Computed properties of Re3Fe3Pd2 (Amm2)

This crystal was modelled from Re3Mn3Pt2 (Amm2; itself made from Mn3Pt by substitution) by replacing Mn by Fe, then replacing Pt by Pd.

VASP relaxed the cell in PBEsol, with PBE PAW potentials (Fe, Pd, Re), a 450 eV cutoff, Gaussian smearing of 0.1 eV. That geometry also served for LAK (VASP) and PBE (Quantum ESPRESSO). A copy was also relaxed with the machine-learned potential MACE-MPA-0.

Computing times, on virtual CPUs of a shared server
Method | k-points | One run
PBEsol (VASP) | 9×8×8 | not given
PBE (Quantum ESPRESSO) | 9×8×8 | 4.9 min on 16 CPUs
LAK (VASP) | 9×8×8 | not given
MACE-MPA-0 | n/a | under 1 s on 1 CPU
One run is the wall time to compute the 8-atom cell from scratch, at fixed geometry with those k-points, plus any analysis of its bands, orbitals and charges, which differs between methods.

The density of states is a broadened average over interpolated bands, and can be 20% or more from the value at the Fermi level itself. The spins were started parallel, and another order may lie lower.

The crystal is orthorhombic (Amm2). Its primitive cell in extended XYZ format, in Å:
8
Lattice="0 4.2258 0 4.6041 0 2.6939 4.6041 0 -2.6939" pbc="T T T"
Fe 7.751 2.113 0
Fe 3.87 0 -1.456
Fe 3.87 0 1.456
Re 5.29 2.113 1.395
Re 5.29 2.113 -1.395
Re 1.481 0 0
Pd 6.183 0 0
Pd 3.098 2.113 0

At 0 K, MACE-MPA-0 finds no imaginary vibration in a supercell of 64 atoms. In PBEsol it is unstable against its elements.

Property | Method and value
Formation energy (eV/atom) | PBEsol gives 0.078, MACE-MPA-0 gives 0.122
Spin moment per atom (μB) | PBEsol gives 0.47, LAK gives 0.93, PBE gives 0.52
Volume per atom (Å³) | PBEsol gives 13.10, MACE-MPA-0 gives 13.78
Bulk modulus (GPa) | MACE-MPA-0 gives 199
Density of states at E_F (states/eV per atom) | PBEsol gives 0.85, LAK gives 0.76, PBE gives 0.90

It has no band gap in PBEsol, and the states at the Fermi level are mainly Fe d and Re d. Local-orbital PBE in the program CP2K has no result, as it didn't converge within the allowed steps.